Relaxed structures: LuAsO4

One point defect at a time was put into LuAsO4: As vacancy; Lu vacancy. The perfect cell has 48 atoms. Its lattice was held, and the atoms relaxed.

LuAsO4 (I41/amd), relaxed in r2SCAN:
{"group": "I4_1/amd", "origin": 2, "cell": {"a": 6.958, "c": 6.234}, "sites": [["As", "4b", 0, 0.25, 0.375], ["Lu", "4a", 0, 0.25, 0.875], ["O", "16h", 0, 0.067, 0.1976]]}

A neutral As vacancy in LuAsO4 (I41/amd), 48-atom cell, spin-polarized, relaxed in r2SCAN:
47
Lattice="0 -6.9575 -6.2339 -6.9575 0 6.2339 -6.9575 0 -6.2339" pbc="T T T"
O -6.968 -5.68 -10.428
As -6.911 -3.459 -7.843
O -10.287 -4.767 -7.393
O -6.891 -4.748 -6.753
O -6.94 -2.208 -6.719
As -10.399 -3.515 -6.276
O -11.669 -3.526 -5.163
O -9.136 -3.487 -5.157
O -4.711 -3.435 -5.163
Lu -6.926 -3.462 -4.727
O -7.135 -5.7 -4.376
O -6.968 -1.281 -4.194
O -3.456 -5.667 -3.604
O -10.413 -1.295 -3.604
O -10.38 -5.857 -3.518
O -3.423 -1.105 -3.518
Lu -10.38 -3.469 -3.167
Lu -3.422 -3.492 -3.167
As -6.972 -0.002 -3.099
O -8.185 -3.517 -2.714
O -5.638 -3.546 -2.72
O -12.595 -3.415 -2.72
O -1.227 -3.444 -2.714
O -5.656 -0.002 -2.026
O -8.22 -0.002 -1.927
As -6.911 -3.502 -1.609
Lu -10.607 -0.002 -1.577
Lu -3.445 -0.002 -1.496
O -10.287 -2.195 -1.159
O -10.444 -4.73 -1.148
O -3.487 -2.231 -1.148
O -6.94 -4.753 -0.485
O -6.891 -2.213 -0.519
Lu -6.804 -0.002 -0.075
As -10.399 -3.446 -0.042
Lu -13.738 -0.002 -0.03
O -11.705 -0.002 0.154
O -2.163 -0.002 0.447
O -4.717 -0.002 0.469
O -9.136 -3.474 1.077
Lu -6.926 -3.499 1.507
As -3.415 -0.002 1.559
O -7.135 -1.262 1.858
O -10.156 -0.002 1.933
As -7.087 -0.002 2.995
O -5.728 -0.002 3.966
O -8.248 -0.002 4.201

A neutral As vacancy in LuAsO4 (I41/amd), 48-atom cell, spin-polarized, relaxed in PBEsol:
47
Lattice="0 -6.9563 -6.2219 -6.9563 0 6.2219 -6.9563 0 -6.2219" pbc="T T T"
O -6.967 -5.677 -10.426
As -6.91 -3.459 -7.828
O -10.283 -4.768 -7.397
O -6.891 -4.75 -6.724
O -6.938 -2.206 -6.691
As -10.399 -3.515 -6.266
O -11.669 -3.528 -5.139
O -9.133 -3.488 -5.134
O -4.713 -3.433 -5.139
Lu -6.925 -3.463 -4.718
O -7.133 -5.696 -4.382
O -6.967 -1.283 -4.204
O -3.46 -5.663 -3.582
O -10.416 -1.298 -3.582
O -10.376 -5.856 -3.496
O -3.419 -1.104 -3.496
Lu -10.379 -3.472 -3.163
Lu -3.423 -3.488 -3.163
As -6.973 -0.002 -3.095
O -8.186 -3.518 -2.725
O -5.635 -3.545 -2.731
O -12.591 -3.415 -2.731
O -1.229 -3.443 -2.725
O -5.651 -0.002 -2.014
O -8.221 -0.002 -1.907
As -6.91 -3.501 -1.606
Lu -10.603 -0.002 -1.579
Lu -3.444 -0.002 -1.489
O -10.445 -4.732 -1.162
O -10.283 -2.192 -1.175
O -3.489 -2.228 -1.162
O -6.938 -4.754 -0.469
O -6.891 -2.21 -0.502
Lu -6.8 -0.002 -0.074
As -10.399 -3.445 -0.044
Lu -13.726 -0.002 -0.033
O -11.695 -0.002 0.148
O -2.157 -0.002 0.434
O -4.717 -0.002 0.453
O -9.133 -3.472 1.088
Lu -6.925 -3.497 1.504
As -3.412 -0.002 1.556
O -7.133 -1.264 1.84
O -10.174 -0.002 1.934
As -7.086 -0.002 2.99
O -5.726 -0.002 3.98
O -8.247 -0.002 4.211

A neutral Lu vacancy in LuAsO4 (I41/amd), 48-atom cell, spin-polarized, relaxed in r2SCAN:
{"group": "I-42m", "cell": {"a": 9.839, "c": 12.468}, "sites": [["As", "4c", 0, 0.5, 0], ["As", "4e", 0, 0, 0.2522], ["As", "8i", 0.2491, 0.2491, 0.3727], ["Lu", "2b", 0, 0, 0.5], ["Lu", "4d", 0, 0.5, 0.25], ["Lu", "8i", 0.2477, 0.2477, 0.1201], ["O", "8i", 0.0924, 0.0924, 0.6595], ["O", "8i", 0.0967, 0.0967, 0.1733], ["O", "8i", 0.1567, 0.1567, 0.461], ["O", "8i", 0.1588, 0.1588, 0.9598], ["O", "16j", 0.0911, 0.4082, 0.5884], ["O", "16j", 0.1569, 0.3403, 0.2838]]}

A neutral Lu vacancy in LuAsO4 (I41/amd), 48-atom cell, spin-polarized, relaxed in PBEsol:
{"group": "I-42m", "cell": {"a": 9.838, "c": 12.444}, "sites": [["As", "4c", 0, 0.5, 0], ["As", "4e", 0, 0, 0.2512], ["As", "8i", 0.2495, 0.2495, 0.3726], ["Lu", "2b", 0, 0, 0.5], ["Lu", "4d", 0, 0.5, 0.25], ["Lu", "8i", 0.2475, 0.2475, 0.1208], ["O", "8i", 0.0925, 0.0925, 0.6582], ["O", "8i", 0.0979, 0.0979, 0.1733], ["O", "8i", 0.1562, 0.1562, 0.4616], ["O", "8i", 0.1593, 0.1593, 0.9616], ["O", "16j", 0.0909, 0.4077, 0.5897], ["O", "16j", 0.1576, 0.3415, 0.2825]]}
